Magnetic moments of Ni2As2O7 (C2/m)

The starting structure is Materials Project mp-22754.

Method
VASP relaxed the atoms and the lattice in PBE+U, with PBE PAW potentials (O, Ni_pv, As), a 520 eV cutoff, Gaussian smearing of 0.05 eV, U = 6.2 eV on Ni d and 5×5×3 k-points along the computed cell's own vectors. r2SCAN was run once at that geometry, with no U, from the same starting spins. The spins are collinear and spin–orbit coupling is left out, so no moment has an orbital part. An atom's moment is the part within a sphere round it, so the atoms' moments needn't add up to the cell's. In a test, such moments on V to Ni lay typically 0.2 to 0.4 μB from measured ordered moments. In a test, a search of spin orders like the one below ended with antiparallel spins for three in four known antiferromagnets, and with parallel ones for seven in eight ferromagnets.

Computing times, on virtual CPUs of a shared Intel Xeon server
Method | k-points | Work | Runs | Total CPU time
PBE+U (VASP) | 5×5×3 | 1 cell of 22 atoms, relaxed | 8 | 2.8 h
r2SCAN (VASP) | 5×5×3 | 1 cell of 22 atoms, fixed geometry | 1 | 40 min
A total includes any relaxation, mostly from another method's geometry, and further runs for band edges, spin states, other properties or references, whose cells and meshes can differ.

A machine-learned potential finds that the relaxed structure, once disturbed, distorts and gains about 6 meV per atom or more. The PBE+U formation energy is against the pure elements, each relaxed by the same method but with no U on Ni. It includes the fitted corrections of Wang et al. (2021) that the Materials Project uses: −0.687 eV for each O and −2.541 eV for each Ni. In a test on known compounds, such values lay typically 0.05 eV per atom from measured enthalpies, and over 0.18 in one case of ten. It doesn't show whether the crystal is stable against other compounds.

Structure
The crystal is monoclinic (C2/m). Its 22-atom cell in extended XYZ format, in Å:
22
Lattice="3.2287 -4.3416 -0.0013 3.2287 4.3416 -0.0013 -1.9396 0 9.4564" pbc="T T T"
O 0 0 0
O 3.075 0 3.651
O 2.412 0 1.074
O 0.847 -1.457 3.353
O 4.64 -1.457 1.373
O 4.64 1.457 1.373
O 0.847 1.457 3.353
O -0.97 0 4.728
O 2.105 0 8.38
O 1.443 0 5.802
O -0.122 -1.457 8.081
O 3.67 -1.457 6.101
O 3.67 1.457 6.101
O -0.122 1.457 8.081
Ni 2.744 -1.632 2.363
Ni 2.744 1.632 2.363
Ni 1.774 -1.632 7.091
Ni 1.774 1.632 7.091
As 0.692 0 4.24
As 4.796 0 0.486
As -0.278 0 8.968
As 3.826 0 5.214

Spin moments in μB, in the same order of atoms:
PBE+U: 0.00 0.00 0.00 0.01 0.01 −0.01 −0.01 0.00 0.00 0.00 −0.01 −0.01 0.01 0.01 1.81 −1.81 −1.81 1.81 0.00 0.00 0.00 0.00
r2SCAN: 0.00 0.00 0.00 0.01 0.01 −0.01 −0.01 0.00 0.00 0.00 −0.01 −0.01 0.01 0.01 1.71 −1.71 −1.71 1.71 0.00 0.00 0.00 0.00

Results
Net spin moment of the 22-atom cell: PBE+U gives 0.00 μB, r2SCAN gives 0.00 μB
Formation energy: PBE+U gives −1.543 eV/atom
Volume: PBE+U gives 12.05 Å³ per atom

In PBE+U the state given has antiparallel spins that cancel, and a gap at the computed k-points. Its spins started with sizes of 3 μB on Ni. The cell was doubled to hold this order. The crystal was first relaxed from a start with parallel spins, and two other patterns of signs were then tried at that geometry. The lower lay 11 meV per atom of Ni below the first state, so it was relaxed in its turn and is the one given. The first had parallel spins, with a net moment of 8.00 μB for this cell. An order that wasn't tried may lie lower. The relaxation kept the symmetry of the atoms and their starting spins. Any distortions of under 0.02 Å were then averaged out.